Relaxed structures: ZrAg2In

In ZrAg2In, every Zr atom was replaced by Ti, Hf or Ta. Each began in the structure of ZrAg2In, and the atoms and the lattice relaxed within its symmetry.

ZrAg2In (F-43m), relaxed in PBEsol (our DFT code):
{"group": "F-43m", "cell": {"a": 6.711}, "sites": [["Ag", "4a", 0, 0, 0], ["Ag", "4c", 0.25, 0.25, 0.25], ["In", "4d", 0.25, 0.25, 0.75], ["Zr", "4b", 0, 0, 0.5]]}

ZrAg2In (F-43m), relaxed in LDA (Quantum ESPRESSO):
{"group": "F-43m", "cell": {"a": 6.635}, "sites": [["Ag", "4a", 0, 0, 0], ["Ag", "4c", 0.25, 0.25, 0.25], ["In", "4d", 0.25, 0.25, 0.75], ["Zr", "4b", 0, 0, 0.5]]}

ZrAg2In (F-43m), relaxed in rMS-RPBEl (VASP):
{"group": "F-43m", "cell": {"a": 6.779}, "sites": [["Ag", "4a", 0, 0, 0], ["Ag", "4c", 0.25, 0.25, 0.25], ["In", "4d", 0.25, 0.25, 0.75], ["Zr", "4b", 0, 0, 0.5]]}

ZrAg2In (F-43m), relaxed in SCAN (VASP):
{"group": "F-43m", "cell": {"a": 6.754}, "sites": [["Ag", "4a", 0, 0, 0], ["Ag", "4c", 0.25, 0.25, 0.25], ["In", "4d", 0.25, 0.25, 0.75], ["Zr", "4b", 0, 0, 0.5]]}

TiAg2In (F-43m), relaxed in PBEsol (our DFT code):
{"group": "F-43m", "cell": {"a": 6.548}, "sites": [["Ag", "4a", 0, 0, 0], ["Ag", "4c", 0.25, 0.25, 0.25], ["In", "4d", 0.25, 0.25, 0.75], ["Ti", "4b", 0, 0, 0.5]]}

TiAg2In (F-43m), relaxed in LDA (Quantum ESPRESSO):
{"group": "F-43m", "cell": {"a": 6.467}, "sites": [["Ag", "4a", 0, 0, 0], ["Ag", "4c", 0.25, 0.25, 0.25], ["In", "4d", 0.25, 0.25, 0.75], ["Ti", "4b", 0, 0, 0.5]]}

TiAg2In (F-43m), relaxed in rMS-RPBEl (VASP):
{"group": "F-43m", "cell": {"a": 6.618}, "sites": [["Ag", "4a", 0, 0, 0], ["Ag", "4c", 0.25, 0.25, 0.25], ["In", "4d", 0.25, 0.25, 0.75], ["Ti", "4b", 0, 0, 0.5]]}

TiAg2In (F-43m), relaxed in SCAN (VASP):
{"group": "F-43m", "cell": {"a": 6.579}, "sites": [["Ag", "4a", 0, 0, 0], ["Ag", "4c", 0.25, 0.25, 0.25], ["In", "4d", 0.25, 0.25, 0.75], ["Ti", "4b", 0, 0, 0.5]]}

HfAg2In (F-43m), relaxed in PBEsol (our DFT code):
{"group": "F-43m", "cell": {"a": 6.691}, "sites": [["Ag", "4a", 0, 0, 0], ["Ag", "4c", 0.25, 0.25, 0.25], ["Hf", "4b", 0, 0, 0.5], ["In", "4d", 0.25, 0.25, 0.75]]}

HfAg2In (F-43m), relaxed in LDA (Quantum ESPRESSO):
{"group": "F-43m", "cell": {"a": 6.595}, "sites": [["Ag", "4a", 0, 0, 0], ["Ag", "4c", 0.25, 0.25, 0.25], ["Hf", "4b", 0, 0, 0.5], ["In", "4d", 0.25, 0.25, 0.75]]}

HfAg2In (F-43m), relaxed in rMS-RPBEl (VASP):
{"group": "F-43m", "cell": {"a": 6.742}, "sites": [["Ag", "4a", 0, 0, 0], ["Ag", "4c", 0.25, 0.25, 0.25], ["Hf", "4b", 0, 0, 0.5], ["In", "4d", 0.25, 0.25, 0.75]]}

HfAg2In (F-43m), relaxed in SCAN (VASP):
{"group": "F-43m", "cell": {"a": 6.709}, "sites": [["Ag", "4a", 0, 0, 0], ["Ag", "4c", 0.25, 0.25, 0.25], ["Hf", "4b", 0, 0, 0.5], ["In", "4d", 0.25, 0.25, 0.75]]}

TaAg2In (F-43m), relaxed in PBEsol (our DFT code):
{"group": "F-43m", "cell": {"a": 6.6}, "sites": [["Ag", "4a", 0, 0, 0], ["Ag", "4c", 0.25, 0.25, 0.25], ["In", "4d", 0.25, 0.25, 0.75], ["Ta", "4b", 0, 0, 0.5]]}

TaAg2In (F-43m), relaxed in LDA (Quantum ESPRESSO):
{"group": "F-43m", "cell": {"a": 6.524}, "sites": [["Ag", "4a", 0, 0, 0], ["Ag", "4c", 0.25, 0.25, 0.25], ["In", "4d", 0.25, 0.25, 0.75], ["Ta", "4b", 0, 0, 0.5]]}

TaAg2In (F-43m), relaxed in rMS-RPBEl (VASP):
{"group": "F-43m", "cell": {"a": 6.648}, "sites": [["Ag", "4a", 0, 0, 0], ["Ag", "4c", 0.25, 0.25, 0.25], ["In", "4d", 0.25, 0.25, 0.75], ["Ta", "4b", 0, 0, 0.5]]}

TaAg2In (F-43m), relaxed in SCAN (VASP):
{"group": "F-43m", "cell": {"a": 6.622}, "sites": [["Ag", "4a", 0, 0, 0], ["Ag", "4c", 0.25, 0.25, 0.25], ["In", "4d", 0.25, 0.25, 0.75], ["Ta", "4b", 0, 0, 0.5]]}

TiAg2In (F-43m), held on the lattice of ZrAg2In, relaxed in r2SCAN (our DFT code):
{"group": "F-43m", "cell": {"a": 6.78}, "sites": [["Ag", "4a", 0, 0, 0], ["Ag", "4c", 0.25, 0.25, 0.25], ["In", "4d", 0.25, 0.25, 0.75], ["Ti", "4b", 0, 0, 0.5]]}

TiAg2In (F-43m), held on the lattice of ZrAg2In, relaxed in PBEsol (our DFT code):
{"group": "F-43m", "cell": {"a": 6.711}, "sites": [["Ag", "4a", 0, 0, 0], ["Ag", "4c", 0.25, 0.25, 0.25], ["In", "4d", 0.25, 0.25, 0.75], ["Ti", "4b", 0, 0, 0.5]]}

TiAg2In (F-43m), held on the lattice of ZrAg2In, relaxed in LDA (Quantum ESPRESSO):
{"group": "F-43m", "cell": {"a": 6.635}, "sites": [["Ag", "4a", 0, 0, 0], ["Ag", "4c", 0.25, 0.25, 0.25], ["In", "4d", 0.25, 0.25, 0.75], ["Ti", "4b", 0, 0, 0.5]]}

TiAg2In (F-43m), held on the lattice of ZrAg2In, relaxed in rMS-RPBEl (VASP):
{"group": "F-43m", "cell": {"a": 6.779}, "sites": [["Ag", "4a", 0, 0, 0], ["Ag", "4c", 0.25, 0.25, 0.25], ["In", "4d", 0.25, 0.25, 0.75], ["Ti", "4b", 0, 0, 0.5]]}

TiAg2In (F-43m), held on the lattice of ZrAg2In, relaxed in SCAN (VASP):
{"group": "F-43m", "cell": {"a": 6.754}, "sites": [["Ag", "4a", 0, 0, 0], ["Ag", "4c", 0.25, 0.25, 0.25], ["In", "4d", 0.25, 0.25, 0.75], ["Ti", "4b", 0, 0, 0.5]]}
